Ge2Se3S (C2)

This crystal was derived from GeSe2 (I-42d) by replacing 25% of the Se by S in an ordered pattern.

VASP relaxed the cell in PBEsol, with PBE PAW potentials (S, Ge_d, Se), a 500 eV cutoff, Gaussian smearing of 0.02 eV. That geometry also served for r2SCAN+D3(BJ) (VASP). A copy was also relaxed with the machine-learned potential PET-OMat-S.

Computing times, on virtual CPUs of a shared server
Method | k-points | One run
PBEsol (VASP) | 6×6×6 | 3.4 min on 1 CPU
r2SCAN+D3(BJ) (VASP) | 6×6×6 | 4.8 min on 1 CPU
PET-OMat-S | n/a | under 1 s on 1 CPU
One run is the wall time to compute the 6-atom cell from scratch, at fixed geometry with those k-points, plus any analysis of its bands, orbitals and charges, which differs between methods.

The formation energy's elemental references include the S8 molecule.

{"space_group": "C2 (No. 5)", "abc_angstrom": [10.943, 5.796, 5.697], "angles": [90, 120.26, 90], "sites": [["Ge", "4c", 0.3764, 0.3712, 0.1212], ["S", "2a", 0, 0.6415, 0], ["Se", "4c", 0.2502, 0.1225, 0.2547], ["Se", "2b", 0, 0.121, 0.5]]}

Ge has 1 S at 2.24 and 3 Se at 2.37 to 2.38 Å.

Property | Method and value
Band gap (eV) | PBEsol gives 1.45, r2SCAN+D3(BJ) gives 1.83
Formation energy (eV/atom) | PBEsol gives −0.248, PET-OMat-S gives −0.271
Volume per atom (Å³) | PBEsol gives 26.01, PET-OMat-S gives 28.91
Bulk modulus (GPa) | PET-OMat-S gives 16
Harmonic-mean electron mass (m_e) | PBEsol gives 0.540, r2SCAN+D3(BJ) gives 0.556
Harmonic-mean hole mass (m_e) | PBEsol gives 0.43, r2SCAN+D3(BJ) gives 0.48

In PBEsol the gap is indirect; the valence edge is mainly Se p; the conduction edge is mainly Se p and Ge s.

At 0 K, PET-OMat-S finds no imaginary vibration in a supercell of 48 atoms.